Relaxed structures: WMo3

A uniaxial stress strained WMo3 along [001]. Positive strain is tensile. Indices refer to the conventional cell of the ordered crystal (P2/m). On the cubic axes of the simpler crystal in which Mo and W aren't told apart, [001] is of the type <311>. The atoms and the rest of the lattice relaxed, so that the only stress is the imposed one.

WMo3 (P2/m), -2.4% uniaxial strain along [001], relaxed in r2SCAN (VASP):
{"group": "P2/m", "cell": {"a": 2.759, "b": 4.501, "c": 5.108, "beta": 100.01}, "sites": [["Mo", "1e", 0.5, 0.5, 0], ["Mo", "2m", 0.2514, 0, 0.2501], ["W", "1f", 0, 0.5, 0.5]]}

WMo3 (P2/m), -2.4% uniaxial strain along [001], relaxed in PBEsol (VASP):
{"group": "P2/m", "cell": {"a": 2.74, "b": 4.468, "c": 5.075, "beta": 99.98}, "sites": [["Mo", "1e", 0.5, 0.5, 0], ["Mo", "2m", 0.2512, 0, 0.25], ["W", "1f", 0, 0.5, 0.5]]}

WMo3 (P2/m), -1.2% uniaxial strain along [001], relaxed in r2SCAN (VASP):
{"group": "P2/m", "cell": {"a": 2.746, "b": 4.488, "c": 5.171, "beta": 100.02}, "sites": [["Mo", "1e", 0.5, 0.5, 0], ["Mo", "2m", 0.2517, 0, 0.2502], ["W", "1f", 0, 0.5, 0.5]]}

WMo3 (P2/m), -1.2% uniaxial strain along [001], relaxed in PBEsol (VASP):
{"group": "P2/m", "cell": {"a": 2.728, "b": 4.455, "c": 5.137, "beta": 100.02}, "sites": [["Mo", "1e", 0.5, 0.5, 0], ["Mo", "2m", 0.2514, 0, 0.25], ["W", "1f", 0, 0.5, 0.5]]}

WMo3 (P2/m), +1.2% uniaxial strain along [001], relaxed in r2SCAN (VASP):
{"group": "P2/m", "cell": {"a": 2.726, "b": 4.458, "c": 5.297, "beta": 100.01}, "sites": [["Mo", "1e", 0.5, 0.5, 0], ["Mo", "2m", 0.2523, 0, 0.2502], ["W", "1f", 0, 0.5, 0.5]]}

WMo3 (P2/m), +1.2% uniaxial strain along [001], relaxed in PBEsol (VASP):
{"group": "P2/m", "cell": {"a": 2.705, "b": 4.428, "c": 5.262, "beta": 100.02}, "sites": [["Mo", "1e", 0.5, 0.5, 0], ["Mo", "2m", 0.2519, 0, 0.25], ["W", "1f", 0, 0.5, 0.5]]}

WMo3 (P2/m), +2.4% uniaxial strain along [001], relaxed in r2SCAN (VASP):
{"group": "P2/m", "cell": {"a": 2.718, "b": 4.44, "c": 5.36, "beta": 99.97}, "sites": [["Mo", "1e", 0.5, 0.5, 0], ["Mo", "2m", 0.2525, 0, 0.2503], ["W", "1f", 0, 0.5, 0.5]]}

WMo3 (P2/m), +2.4% uniaxial strain along [001], relaxed in PBEsol (VASP):
{"group": "P2/m", "cell": {"a": 2.696, "b": 4.413, "c": 5.324, "beta": 99.98}, "sites": [["Mo", "1e", 0.5, 0.5, 0], ["Mo", "2m", 0.2522, 0, 0.2501], ["W", "1f", 0, 0.5, 0.5]]}

WMo3 (P2/m), +2.4% uniaxial strain along [001], other dimensions held, relaxed in r2SCAN (VASP):
{"group": "P2/m", "cell": {"a": 2.737, "b": 4.474, "c": 5.36, "beta": 100.25}, "sites": [["Mo", "1e", 0.5, 0.5, 0], ["Mo", "2m", 0.2526, 0, 0.2505], ["W", "1f", 0, 0.5, 0.5]]}

WMo3 (P2/m), +2.4% uniaxial strain along [001], other dimensions held, relaxed in PBEsol (VASP):
{"group": "P2/m", "cell": {"a": 2.718, "b": 4.442, "c": 5.324, "beta": 100.27}, "sites": [["Mo", "1e", 0.5, 0.5, 0], ["Mo", "2m", 0.2519, 0, 0.2502], ["W", "1f", 0, 0.5, 0.5]]}
